Relaxed structures from a DFT study of Gd on Zr's site in ZrO2 (P42/nmc)

They can include metastable forms and reference structures, such as a clean host or a free molecule. Learned potentials proposed many of the starting structures, and made any amorphous part.

A periodic cell (GdO40Zr19, charge -1), relaxed in r2SCAN:
60
Lattice="3.6008 7.2017 -5.2272 3.6008 7.2017 5.2272 7.2017 -3.6008 -5.2272" pbc="T T T"
O 9.884 2.603 -8.12
O 8.139 4.537 -7.574
Zr 6.32 4.51 -6.512
Zr 9.908 4.507 -6.525
O 6.333 2.683 -5.516
O 9.876 2.714 -5.515
O 6.335 6.323 -5.483
O 9.87 6.306 -5.523
O 13.543 9.867 -5.498
O 8.109 8.115 -5.004
O 11.61 8.118 -4.952
O 8.128 0.897 -4.947
O 4.608 4.504 -4.939
O 8.075 4.501 -4.946
Zr 8.1 -0.924 -3.934
Zr 4.481 2.7 -3.912
Zr 8.102 2.698 -3.921
Zr 4.488 6.308 -3.926
Zr 8.106 6.322 -3.933
Zr 11.715 6.311 -3.918
Zr 8.116 9.888 -3.925
Zr 11.704 9.9 -3.924
O 6.299 -0.791 -2.908
O 6.3 2.671 -2.898
O 9.907 2.728 -2.898
O 9.909 6.191 -2.908
O 6.299 6.256 -2.889
O 6.308 9.944 -2.888
O 9.924 9.997 -2.892
O 2.688 2.705 -2.844
O 4.38 8.104 -2.461
O 8.228 8.098 -2.464
O 4.481 0.931 -2.362
O 8.122 0.931 -2.328
O 4.497 4.466 -2.324
O 8.088 4.469 -2.329
O 11.671 8.064 -2.347
O 8.111 11.738 -2.325
Zr 2.704 0.9 -1.309
Zr 6.296 0.915 -1.333
Zr 2.689 4.49 -1.287
Zr 6.296 4.503 -1.319
Zr 9.915 4.484 -1.334
Gd 6.304 8.101 -1.309
Zr 9.903 8.091 -1.299
Zr 6.314 11.697 -1.317
O 2.672 2.678 -0.257
O 6.271 2.733 -0.269
O 9.941 6.293 -0.294
O 6.303 6.176 -0.155
O 6.306 10.023 -0.155
O 0.895 0.883 0.227
O 4.396 4.494 0.289
O 8.199 4.48 0.274
O 4.46 8.104 0.273
O 8.146 8.096 0.271
Zr 4.524 6.295 1.316
Zr 8.093 6.287 1.308
O 6.319 6.294 2.385
O 4.527 8.073 2.868

A periodic cell (GdO40Zr19, charge +1), relaxed in r2SCAN:
60
Lattice="3.6008 7.2017 -5.2272 3.6008 7.2017 5.2272 7.2017 -3.6008 -5.2272" pbc="T T T"
O 9.974 2.902 -8.098
O 7.972 4.519 -7.701
Zr 6.199 4.487 -6.57
Zr 9.572 4.532 -6.495
O 6.341 2.688 -5.558
O 9.839 2.722 -5.457
O 6.258 6.284 -5.51
O 9.796 6.352 -5.48
O 13.569 9.841 -5.511
O 8.023 8.132 -5.055
O 8.109 0.949 -5.047
O 4.57 4.426 -5.04
O 8.037 4.523 -5.019
O 11.643 8.155 -5.03
Zr 8.095 -0.804 -4.025
Zr 4.524 6.18 -4.023
Zr 8.091 9.87 -3.957
Zr 4.503 2.664 -3.928
Zr 8.095 2.724 -3.948
Zr 8.143 6.361 -3.933
Zr 11.782 6.444 -3.885
Zr 11.751 9.963 -3.948
O 9.915 9.967 -2.951
O 6.369 -1.121 -2.894
O 6.293 2.702 -2.907
O 9.861 2.715 -2.872
O 9.972 6.238 -2.907
O 6.266 6.367 -2.889
O 6.252 9.829 -2.889
O 2.741 2.661 -2.831
O 8.326 8.089 -2.556
O 4.524 0.814 -2.404
O 8.058 0.879 -2.429
O 4.493 4.529 -2.421
O 8.088 4.55 -2.406
O 11.79 8.147 -2.447
O 8.023 11.691 -2.416
Zr 6.297 4.533 -1.356
Zr 10.006 8.104 -1.356
Zr 2.713 0.886 -1.314
Zr 6.284 0.932 -1.318
Zr 2.754 4.539 -1.278
Zr 9.898 4.49 -1.347
Gd 6.575 8.084 -1.288
Zr 6.218 11.662 -1.331
O 4.408 8.105 -1.13
O 2.64 2.724 -0.289
O 6.261 2.739 -0.308
O 10.003 6.308 -0.325
O 6.343 6.164 -0.131
O 6.282 10.002 -0.138
O 4.417 4.489 0.213
O 8.236 4.482 0.186
O 8.234 8.076 0.25
O 0.932 0.886 0.442
O 4.467 8.11 0.358
Zr 8.09 6.251 1.305
Zr 4.492 6.186 1.366
O 6.277 6.292 2.38
O 4.517 8.06 2.881

A periodic cell (GdO40Zr19, charge +1), relaxed in r2SCAN:
60
Lattice="3.6008 7.2017 -5.2272 3.6008 7.2017 5.2272 7.2017 -3.6008 -5.2272" pbc="T T T"
O 9.753 2.61 -8
O 8.094 4.488 -7.561
Zr 6.278 4.388 -6.533
Zr 9.899 4.44 -6.523
O 6.318 6.323 -5.504
O 9.907 6.256 -5.466
O 6.33 2.625 -5.441
O 9.939 2.683 -5.421
O 13.483 9.84 -5.435
O 4.602 4.483 -4.953
O 8.099 4.452 -4.96
O 8.143 8.08 -5.05
O 8.149 0.858 -4.929
O 11.63 8.066 -4.925
Zr 8.408 6.265 -3.951
O 6.305 6.397 -4.018
Zr 8.085 -0.98 -3.922
Zr 8.111 2.643 -3.924
Zr 4.603 2.662 -3.944
Zr 4.199 6.289 -3.945
Zr 11.855 6.292 -3.855
Zr 8.038 9.814 -3.915
Zr 11.594 9.84 -3.868
O 6.325 -0.914 -2.826
O 6.337 2.738 -2.793
O 2.842 2.776 -2.764
O 9.86 2.855 -2.829
O 10.055 6.199 -2.794
O 6.279 9.901 -2.824
O 9.83 9.923 -2.789
O 4.423 7.93 -2.455
O 8.18 7.938 -2.473
O 4.544 0.897 -2.403
O 8.122 0.932 -2.326
O 4.622 4.799 -2.285
O 7.994 4.816 -2.289
O 11.693 8.047 -2.3
O 8.059 11.758 -2.322
Zr 2.781 0.988 -1.355
Zr 6.319 0.858 -1.303
Zr 9.926 4.504 -1.309
Zr 9.891 8.017 -1.283
Zr 6.293 11.666 -1.282
Zr 6.319 4.402 -1.159
Zr 2.747 4.514 -1.248
Gd 6.294 8.127 -1.233
O 6.298 2.645 -0.168
O 2.699 2.663 -0.195
O 9.874 6.282 -0.205
O 6.301 6.182 -0.119
O 6.328 9.999 -0.1
O 0.804 0.882 0.191
O 4.455 4.435 0.315
O 8.148 4.42 0.299
O 4.481 8.105 0.308
O 8.148 8.081 0.278
Zr 8.093 6.242 1.339
Zr 4.532 6.293 1.358
O 6.328 6.27 2.481
O 4.601 8.103 2.872

A periodic cell (GdO96Zr47, charge -1), relaxed in r2SCAN:
144
Lattice="0 -7.2017 10.4544 7.2017 -10.8025 0 7.2017 10.8025 0" pbc="T T T"
O 0.914 0.9 0.221
O 4.488 0.898 0.221
O 4.502 -6.296 0.268
O 8.09 -6.305 0.278
O 4.507 -2.698 0.272
O 8.107 -2.706 0.281
O 11.698 -2.706 0.281
O 8.107 0.9 0.278
O 11.698 0.9 0.278
O 4.513 4.498 0.278
O 8.102 4.507 0.267
O 8.097 8.106 0.273
Zr 8.089 -8.121 1.305
Zr 4.501 -4.494 1.309
Zr 8.108 -4.508 1.32
Zr 11.699 -4.508 1.321
Zr 0.888 -0.883 1.301
Zr 4.516 -0.885 1.302
Zr 8.112 -0.907 1.31
Zr 11.693 -0.907 1.309
Zr 4.515 2.681 1.303
Zr 8.109 2.712 1.302
Zr 11.697 2.712 1.301
Zr 8.103 6.31 1.308
O 9.903 -8.06 2.324
O 6.281 -8.017 2.328
O 2.701 -4.497 2.329
O 6.301 -4.501 2.336
O 6.321 -0.985 2.328
O 13.485 -0.985 2.327
O 2.701 -0.941 2.319
O 9.903 2.699 2.34
O 6.322 2.785 2.327
O 6.304 6.302 2.335
O 9.903 -4.504 2.352
O 9.903 -0.9 2.358
O 7.975 -9.903 2.772
O 4.628 0.9 2.772
O 4.483 -6.274 2.882
O 8.104 -6.284 2.903
O 0.904 -2.717 2.899
O 4.499 -2.719 2.899
O 8.121 -2.73 2.897
O 11.685 -2.73 2.897
O 8.097 0.899 2.878
O 11.708 0.899 2.879
O 4.498 4.518 2.902
O 8.12 4.527 2.882
Zr 6.289 -9.905 3.918
Zr 2.701 -6.287 3.919
Zr 6.294 -6.301 3.918
Zr 9.902 -6.303 3.925
Zr 2.701 -2.698 3.92
Zr 6.305 -2.702 3.921
Zr 9.902 -2.717 3.933
Zr 13.501 -2.703 3.92
Gd 2.701 0.9 3.918
Zr 6.314 0.899 3.918
Zr 9.902 0.896 3.929
Zr 6.309 4.502 3.917
O 6.259 -11.697 4.943
O 6.258 -8.11 4.941
O 6.301 -4.502 4.949
O 13.505 -4.502 4.949
O 6.343 -0.893 4.944
O 6.346 2.693 4.94
O 9.902 2.712 4.939
O 2.7 -4.479 4.962
O 9.903 -4.525 4.979
O 9.904 -0.913 4.952
O 9.903 -7.988 5.075
O 2.701 -1.016 5.072
O 4.458 -9.904 5.505
O 8.048 -9.903 5.515
O 4.492 -6.293 5.49
O 8.019 -6.298 5.515
O 11.787 -6.298 5.514
O 0.817 -2.703 5.512
O 4.584 -2.703 5.513
O 8.11 -2.71 5.51
O 11.695 -2.71 5.509
O 4.555 0.9 5.516
O 8.146 0.898 5.505
O 8.11 4.51 5.49
Zr 8.119 -11.708 6.543
Zr 4.503 -8.096 6.522
Zr 8.121 -8.097 6.543
Zr 11.685 -8.097 6.543
Zr 0.893 -4.499 6.528
Zr 4.508 -4.5 6.528
Zr 8.098 -4.506 6.538
Zr 11.708 -4.506 6.538
Zr 4.484 -0.905 6.544
Zr 8.103 -0.903 6.533
Zr 11.703 -0.903 6.532
Zr 8.101 2.706 6.521
O 6.298 -11.707 7.566
O 9.902 -11.675 7.622
O 2.701 -8.099 7.556
O 6.298 -8.098 7.562
O 9.903 -8.124 7.624
O 2.7 -4.499 7.56
O 6.3 -4.5 7.574
O 9.903 -4.503 7.572
O 13.505 -4.5 7.574
O 6.305 -0.903 7.567
O 9.903 -0.908 7.569
O 6.307 2.706 7.562
O 8.11 -13.497 8.12
O 4.501 -9.903 8.113
O 8.099 -9.902 8.13
O 0.898 -6.301 8.087
O 4.503 -6.301 8.087
O 8.11 -6.307 8.119
O 11.695 -6.308 8.119
O 4.493 -2.694 8.12
O 8.099 -2.703 8.119
O 11.706 -2.703 8.119
O 4.504 0.902 8.13
O 8.103 0.899 8.113
Zr 2.701 -9.897 9.148
Zr 6.298 -9.904 9.147
Zr 2.7 -6.3 9.128
Zr 6.294 -6.305 9.133
Zr 13.511 -6.304 9.133
Zr 9.903 -2.696 9.142
Zr 6.305 0.899 9.147
Zr 6.304 -13.5 9.151
Zr 9.902 -9.91 9.165
Zr 9.902 -6.306 9.167
Zr 2.7 -2.701 9.166
Zr 6.298 -2.697 9.151
O 6.299 -15.312 10.177
O 6.302 -11.701 10.179
O 9.902 -11.713 10.212
O 2.702 -8.099 10.165
O 6.305 -8.096 10.177
O 9.903 -8.103 10.209
O 13.501 -8.096 10.177
O 2.701 -4.504 10.173
O 6.304 -4.509 10.177
O 9.903 -4.495 10.182
O 6.302 -0.898 10.178
O 9.902 -0.896 10.177

A periodic cell (GdO96Zr47, charge +1), relaxed in r2SCAN:
144
Lattice="0 -7.2017 10.4544 7.2017 -10.8025 0 7.2017 10.8025 0" pbc="T T T"
O 4.521 -2.715 0.229
O 0.861 0.913 0.169
O 4.55 0.915 0.168
O 8.091 8.084 0.228
O 4.494 -6.305 0.269
O 8.091 -6.317 0.279
O 8.114 -2.715 0.27
O 11.703 -2.718 0.27
O 8.111 0.888 0.28
O 11.702 0.888 0.28
O 4.522 4.488 0.279
O 8.127 4.498 0.272
Zr 0.599 -0.895 1.246
Zr 4.817 -0.894 1.247
O 2.708 -0.84 1.178
Zr 8.103 -8.129 1.275
Zr 4.48 -4.52 1.271
Zr 8.087 -4.509 1.343
Zr 11.735 -4.508 1.345
Zr 8.192 -0.922 1.282
Zr 11.628 -0.922 1.278
Zr 4.521 2.676 1.278
Zr 8.107 2.692 1.331
Zr 11.719 2.69 1.329
Zr 8.138 6.284 1.275
O 9.91 -8.03 2.338
O 9.911 -4.538 2.334
O 6.227 -4.37 2.339
O 6.389 6.418 2.341
O 6.336 -8.084 2.356
O 2.711 -4.438 2.375
O 6.476 -0.956 2.389
O 13.344 -0.959 2.389
O 9.913 -0.904 2.397
O 6.289 2.722 2.352
O 9.914 2.747 2.365
O 8.03 -10.05 2.744
O 4.594 0.761 2.744
O 4.506 -6.285 2.872
O 8.075 -6.221 2.903
O 8.139 -2.783 2.906
O 11.684 -2.79 2.905
O 1.005 -2.412 2.88
O 4.412 -2.399 2.885
O 8.13 0.963 2.893
O 11.695 0.966 2.895
O 8.116 4.518 2.88
O 4.544 4.577 2.902
Zr 6.31 -9.906 3.917
Zr 2.711 -6.356 3.917
Zr 9.91 -6.26 3.894
Zr 6.29 -2.696 3.915
Zr 9.912 -2.726 3.938
Zr 13.534 -2.697 3.914
Zr 6.315 0.901 3.918
Zr 6.292 -6.317 3.953
Zr 2.711 -2.789 4.011
Zr 9.912 0.888 3.956
Gd 2.711 0.994 3.954
Zr 6.328 4.487 3.953
O 6.325 -11.701 4.966
O 6.276 -8.118 4.963
O 2.711 -4.555 5.002
O 6.264 -4.497 4.954
O 9.909 -4.513 5
O 13.554 -4.497 4.956
O 2.708 -0.983 4.969
O 6.301 -0.895 4.966
O 9.908 -0.928 4.982
O 6.334 2.687 4.962
O 9.91 2.687 5.004
O 9.91 -7.938 5.084
O 4.495 -9.921 5.502
O 8.068 -9.875 5.504
O 4.51 -6.332 5.486
O 8.01 -6.283 5.515
O 11.809 -6.281 5.515
O 0.892 -2.735 5.49
O 4.528 -2.732 5.492
O 8.07 -2.711 5.497
O 11.748 -2.709 5.496
O 4.551 0.927 5.506
O 8.127 0.885 5.502
O 8.11 4.473 5.489
Zr 8.129 -11.704 6.496
Zr 0.894 -4.534 6.527
Zr 4.537 -4.535 6.524
Zr 8.113 -4.498 6.536
Zr 11.721 -4.498 6.537
Zr 4.499 -0.899 6.498
Zr 8.097 -0.912 6.53
Zr 11.733 -0.913 6.532
Zr 4.514 -8.123 6.551
Zr 8.124 -8.078 6.556
Zr 11.701 -8.076 6.557
Zr 8.116 2.683 6.55
O 6.331 -11.71 7.575
O 9.914 -11.699 7.578
O 6.305 -8.103 7.592
O 9.912 -8.128 7.632
O 2.716 -4.539 7.582
O 6.322 -4.521 7.588
O 9.915 -4.488 7.594
O 13.511 -4.524 7.588
O 6.298 -0.904 7.576
O 9.915 -0.879 7.589
O 6.32 2.704 7.591
O 2.712 -8.119 7.656
O 8.123 -13.527 8.106
O 4.524 -9.932 8.092
O 8.118 -9.918 8.111
O 0.911 -6.293 8.063
O 4.521 -6.293 8.061
O 8.132 -6.311 8.116
O 11.697 -6.31 8.117
O 4.505 -2.719 8.107
O 8.112 -2.695 8.114
O 11.717 -2.696 8.112
O 4.512 0.886 8.112
O 8.107 0.872 8.091
Zr 6.328 -13.51 9.146
Zr 2.716 -10.026 9.093
Zr 6.324 -9.95 9.129
Zr 9.916 -9.93 9.139
Zr 6.315 -6.277 9.128
Zr 13.523 -6.281 9.124
Zr 2.719 -6.181 9.065
Zr 9.916 -2.762 9.145
Zr 2.714 -2.668 9.149
Zr 6.3 -2.705 9.145
Zr 6.309 0.85 9.128
Zr 9.917 -6.313 9.16
O 6.273 -15.303 10.19
O 6.316 -11.725 10.188
O 9.902 -11.716 10.199
O 2.706 -8.088 10.157
O 6.338 -8.113 10.198
O 9.91 -8.118 10.218
O 13.482 -8.114 10.197
O 2.707 -4.487 10.191
O 6.346 -4.497 10.191
O 9.912 -4.522 10.21
O 6.302 -0.923 10.189
O 9.912 -0.936 10.196

A periodic cell (GdO40Zr19, charge +1), relaxed in HSE06:
60
Lattice="3.6008 7.2017 -5.2272 3.6008 7.2017 5.2272 7.2017 -3.6008 -5.2272" pbc="T T T"
O 9.747 2.6 -8.02
O 8.094 4.492 -7.545
Zr 6.274 4.39 -6.53
Zr 9.89 4.436 -6.519
O 6.326 2.629 -5.457
O 6.318 6.325 -5.463
O 9.891 6.253 -5.478
O 9.932 2.677 -5.437
O 13.495 9.837 -5.443
O 8.148 8.084 -5.046
O 8.145 0.858 -4.913
O 8.106 4.448 -4.948
O 4.598 4.48 -4.945
O 11.617 8.065 -4.905
Zr 8.412 6.266 -3.952
O 6.308 6.396 -4.027
Zr 8.078 -0.979 -3.924
Zr 8.115 2.646 -3.922
Zr 4.601 2.664 -3.946
Zr 4.198 6.289 -3.942
Zr 11.86 6.289 -3.852
Zr 8.04 9.813 -3.922
Zr 11.591 9.842 -3.87
O 6.32 -0.907 -2.841
O 6.337 2.743 -2.812
O 2.843 2.77 -2.771
O 9.864 2.859 -2.838
O 10.062 6.189 -2.812
O 6.281 9.897 -2.841
O 9.833 9.94 -2.802
O 4.406 7.926 -2.453
O 8.197 7.936 -2.473
O 4.546 0.901 -2.392
O 8.122 0.934 -2.306
O 4.621 4.8 -2.275
O 7.996 4.82 -2.278
O 11.692 8.039 -2.282
O 8.061 11.769 -2.309
Zr 2.786 0.983 -1.354
Zr 6.318 0.857 -1.301
Zr 9.932 4.507 -1.314
Zr 9.893 8.017 -1.287
Zr 6.294 11.671 -1.28
Zr 6.322 4.407 -1.163
Zr 2.749 4.514 -1.247
Gd 6.296 8.122 -1.237
O 2.698 2.658 -0.21
O 6.3 2.651 -0.184
O 9.879 6.283 -0.223
O 6.301 6.168 -0.124
O 6.322 10.005 -0.106
O 0.794 0.885 0.202
O 4.447 4.431 0.326
O 8.154 4.418 0.312
O 4.484 8.101 0.321
O 8.147 8.081 0.286
Zr 8.089 6.242 1.337
Zr 4.537 6.291 1.357
O 6.33 6.276 2.469
O 4.607 8.102 2.886

A periodic cell (GdO40Zr19, charge -1), relaxed in HSE06:
60
Lattice="3.6008 7.2017 -5.2272 3.6008 7.2017 5.2272 7.2017 -3.6008 -5.2272" pbc="T T T"
O 9.883 2.598 -8.136
O 8.137 4.536 -7.56
Zr 6.319 4.511 -6.516
Zr 9.901 4.505 -6.525
O 6.336 2.688 -5.53
O 9.873 2.711 -5.53
O 6.336 6.322 -5.5
O 9.869 6.306 -5.534
O 13.541 9.868 -5.51
O 8.107 8.117 -4.989
O 8.132 0.898 -4.934
O 4.613 4.505 -4.925
O 8.073 4.5 -4.935
O 11.604 8.12 -4.936
Zr 8.096 -0.924 -3.937
Zr 4.48 2.703 -3.908
Zr 8.104 2.699 -3.921
Zr 4.489 6.309 -3.927
Zr 8.107 6.32 -3.937
Zr 11.715 6.312 -3.916
Zr 8.119 9.892 -3.925
Zr 11.704 9.901 -3.923
O 6.296 -0.787 -2.922
O 2.688 2.704 -2.855
O 6.301 2.67 -2.91
O 9.907 2.731 -2.911
O 6.3 6.246 -2.91
O 9.909 6.188 -2.921
O 6.306 9.954 -2.91
O 9.926 10.002 -2.908
O 4.354 8.104 -2.461
O 8.253 8.097 -2.463
O 4.482 0.932 -2.345
O 8.118 0.934 -2.315
O 4.498 4.466 -2.31
O 8.092 4.466 -2.314
O 11.673 8.065 -2.333
O 8.11 11.737 -2.31
Zr 2.702 0.897 -1.31
Zr 6.295 0.912 -1.332
Zr 2.689 4.489 -1.288
Zr 6.299 4.497 -1.319
Zr 9.915 4.484 -1.33
Gd 6.303 8.098 -1.309
Zr 9.91 8.095 -1.298
Zr 6.312 11.705 -1.32
O 2.671 2.676 -0.272
O 6.271 2.73 -0.285
O 9.94 6.294 -0.309
O 6.301 6.152 -0.156
O 6.307 10.048 -0.157
O 0.897 0.884 0.24
O 4.393 4.492 0.301
O 8.205 4.478 0.291
O 4.449 8.103 0.293
O 8.157 8.097 0.292
Zr 4.526 6.292 1.32
Zr 8.092 6.285 1.309
O 6.319 6.296 2.371
O 4.525 8.071 2.883

A periodic cell (GdO40Zr19, net moment 1 μB), relaxed in HSE06:
60
Lattice="3.6008 7.2017 -5.2272 3.6008 7.2017 5.2272 7.2017 -3.6008 -5.2272" pbc="T T T"
O 9.874 2.582 -8.133
O 8.151 4.519 -7.586
Zr 6.348 4.48 -6.576
Zr 9.911 4.527 -6.521
O 6.326 2.701 -5.512
O 9.931 2.74 -5.524
O 6.195 6.237 -5.475
O 9.862 6.308 -5.503
O 13.543 9.886 -5.514
O 8.142 0.921 -4.958
O 8.08 4.511 -4.969
O 8.023 8.07 -4.985
O 11.622 8.099 -4.966
O 4.495 4.436 -4.937
Zr 8.097 -0.892 -3.946
Zr 8.098 2.722 -3.945
Zr 8.1 6.302 -3.914
Zr 11.684 6.337 -3.873
Zr 4.469 6.375 -3.893
Zr 8.107 9.876 -3.948
Zr 11.705 9.876 -3.937
Zr 4.501 2.608 -3.813
O 6.296 -0.814 -2.897
O 6.326 2.675 -2.886
O 9.896 2.702 -2.919
O 9.907 6.188 -2.893
O 6.291 6.27 -2.886
O 6.301 9.96 -2.902
O 9.928 9.997 -2.906
O 2.669 2.656 -2.839
O 4.37 8.078 -2.469
O 8.261 8.105 -2.463
O 8.096 0.916 -2.355
O 8.129 11.766 -2.353
O 4.49 0.945 -2.325
O 4.505 4.447 -2.319
O 8.085 4.483 -2.336
O 11.673 8.062 -2.342
Zr 6.302 11.798 -1.432
Zr 2.676 0.874 -1.287
Zr 6.303 0.893 -1.316
Zr 2.711 4.498 -1.282
Zr 6.289 4.488 -1.302
Zr 9.902 4.505 -1.327
Gd 6.331 8.116 -1.308
Zr 9.912 8.111 -1.291
O 2.667 2.68 -0.27
O 6.244 2.7 -0.272
O 9.939 6.302 -0.29
O 6.288 6.163 -0.153
O 6.514 10.175 -0.15
O 0.898 0.908 0.24
O 4.399 4.488 0.291
O 8.179 4.464 0.267
O 8.156 8.073 0.302
O 4.533 8.175 0.284
Zr 4.554 6.31 1.298
Zr 8.106 6.258 1.301
O 6.347 6.314 2.38
O 4.503 8.031 2.885

A periodic cell (GdO40Zr19, charge +1), relaxed in DD-RSH-CAM:
60
Lattice="3.6008 7.2017 -5.2272 3.6008 7.2017 5.2272 7.2017 -3.6008 -5.2272" pbc="T T T"
O 9.745 2.593 -8.036
O 8.09 4.492 -7.533
Zr 6.271 4.385 -6.531
Zr 9.879 4.435 -6.521
O 6.321 2.627 -5.471
O 9.927 2.678 -5.452
O 6.318 6.324 -5.471
O 9.877 6.25 -5.491
O 13.504 9.838 -5.454
O 8.151 8.084 -5.037
O 8.146 0.859 -4.897
O 8.105 4.443 -4.935
O 4.603 4.477 -4.932
O 11.61 8.065 -4.886
Zr 8.41 6.263 -3.956
O 6.306 6.393 -4.048
Zr 8.076 -0.976 -3.925
Zr 8.118 2.644 -3.921
Zr 4.605 2.661 -3.944
Zr 4.197 6.287 -3.945
Zr 8.038 9.815 -3.926
Zr 11.588 9.845 -3.871
Zr 11.862 6.288 -3.846
O 6.322 -0.899 -2.856
O 9.864 2.863 -2.85
O 6.281 9.9 -2.856
O 6.34 2.742 -2.826
O 2.844 2.765 -2.782
O 10.059 6.18 -2.828
O 9.832 9.949 -2.817
O 8.21 7.933 -2.473
O 4.549 0.904 -2.377
O 4.39 7.922 -2.45
O 8.125 0.94 -2.286
O 4.619 4.796 -2.264
O 8 4.815 -2.268
O 11.692 8.033 -2.269
O 8.063 11.774 -2.296
Zr 2.79 0.986 -1.353
Zr 6.319 0.855 -1.296
Zr 9.941 4.509 -1.315
Zr 9.896 8.014 -1.287
Zr 6.297 11.677 -1.28
Zr 6.324 4.408 -1.166
Zr 2.749 4.516 -1.249
Gd 6.294 8.126 -1.238
O 2.703 2.66 -0.223
O 6.301 2.653 -0.198
O 9.883 6.284 -0.237
O 6.301 6.158 -0.125
O 6.319 10.018 -0.109
O 0.789 0.886 0.217
O 4.442 4.435 0.338
O 8.152 4.419 0.324
O 4.484 8.101 0.337
O 8.151 8.078 0.299
Zr 8.092 6.24 1.339
Zr 4.538 6.291 1.361
O 6.333 6.28 2.457
O 4.61 8.104 2.902

A periodic cell (GdO40Zr19, charge -1), relaxed in DD-RSH-CAM:
60
Lattice="3.6008 7.2017 -5.2272 3.6008 7.2017 5.2272 7.2017 -3.6008 -5.2272" pbc="T T T"
O 9.881 2.59 -8.149
O 8.137 4.538 -7.547
Zr 6.32 4.511 -6.51
Zr 9.899 4.504 -6.523
O 9.869 6.306 -5.551
O 6.338 2.687 -5.543
O 9.871 2.71 -5.543
O 6.34 6.323 -5.511
O 13.544 9.868 -5.526
O 8.105 8.116 -4.978
O 8.13 0.896 -4.921
O 4.619 4.508 -4.91
O 8.076 4.502 -4.921
O 11.595 8.121 -4.923
Zr 8.094 -0.926 -3.941
Zr 4.48 2.709 -3.905
Zr 8.103 2.699 -3.922
Zr 4.486 6.308 -3.928
Zr 8.115 6.325 -3.941
Zr 11.714 6.315 -3.917
Zr 8.119 9.889 -3.93
Zr 11.703 9.9 -3.924
O 6.296 -0.782 -2.937
O 2.686 2.702 -2.868
O 6.301 2.671 -2.924
O 9.907 2.729 -2.923
O 9.913 6.181 -2.936
O 6.302 6.252 -2.92
O 6.305 9.949 -2.92
O 9.925 10.011 -2.922
O 4.35 8.103 -2.453
O 8.257 8.098 -2.453
O 4.48 0.936 -2.334
O 8.117 0.936 -2.302
O 4.496 4.465 -2.296
O 8.092 4.465 -2.302
O 11.672 8.062 -2.319
O 8.112 11.738 -2.296
Zr 2.705 0.9 -1.307
Zr 6.292 0.913 -1.333
Zr 2.689 4.487 -1.284
Zr 6.297 4.493 -1.322
Zr 9.917 4.485 -1.334
Gd 6.304 8.101 -1.309
Zr 9.911 8.094 -1.295
Zr 6.31 11.706 -1.32
O 2.667 2.677 -0.285
O 6.268 2.732 -0.298
O 9.941 6.292 -0.322
O 6.303 6.147 -0.165
O 6.307 10.053 -0.164
O 0.9 0.881 0.25
O 4.386 4.49 0.318
O 8.213 4.478 0.304
O 4.456 8.101 0.303
O 8.151 8.098 0.303
Zr 4.526 6.289 1.321
Zr 8.095 6.284 1.312
O 6.319 6.298 2.36
O 4.529 8.066 2.894

A periodic cell (GdO40Zr19, net moment 1 μB), relaxed in DD-RSH-CAM:
60
Lattice="3.6008 7.2017 -5.2272 3.6008 7.2017 5.2272 7.2017 -3.6008 -5.2272" pbc="T T T"
O 9.888 2.557 -8.139
O 8.178 4.52 -7.595
Zr 6.371 4.515 -6.569
Zr 9.901 4.541 -6.507
O 6.443 2.689 -5.594
O 9.891 2.753 -5.538
O 6.31 6.317 -5.483
O 9.88 6.332 -5.515
O 13.682 9.815 -5.505
O 8.144 0.906 -4.966
O 8.083 4.54 -4.963
O 8.055 8.104 -4.969
O 11.654 8.106 -4.999
O 4.824 4.471 -4.783
Zr 8.061 2.737 -3.973
Zr 8.106 9.884 -3.953
Zr 8.082 -0.864 -3.941
Zr 8.05 6.33 -3.928
Zr 11.616 6.342 -3.898
Zr 4.452 6.455 -3.902
Zr 11.699 9.848 -3.911
Zr 4.405 2.596 -3.785
O 9.914 10.06 -2.958
O 6.267 -0.789 -2.919
O 2.583 2.619 -2.867
O 6.3 2.667 -2.939
O 9.856 2.687 -2.922
O 9.886 6.14 -2.915
O 6.256 6.255 -2.887
O 6.293 9.971 -2.903
O 4.359 8.107 -2.451
O 8.258 8.1 -2.453
O 8.055 0.894 -2.383
O 11.635 8.079 -2.369
O 4.461 0.995 -2.304
O 4.457 4.343 -2.255
O 8.059 4.454 -2.333
O 8.122 11.812 -2.236
Zr 6.271 0.915 -1.35
Zr 6.233 11.744 -1.444
Zr 2.665 0.901 -1.29
Zr 2.675 4.517 -1.256
Zr 6.265 4.475 -1.337
Zr 9.881 4.458 -1.347
Gd 6.335 8.133 -1.275
Zr 9.899 8.089 -1.273
O 2.665 2.688 -0.282
O 6.238 2.71 -0.301
O 9.926 6.276 -0.312
O 6.31 6.132 -0.162
O 6.622 10.203 -0.18
O 0.903 0.938 0.249
O 8.251 4.404 0.262
O 8.17 8.064 0.314
O 4.526 8.161 0.3
O 4.356 4.507 0.357
Zr 8.109 6.207 1.261
Zr 4.546 6.312 1.356
O 6.366 6.293 2.364
O 4.487 7.96 2.907
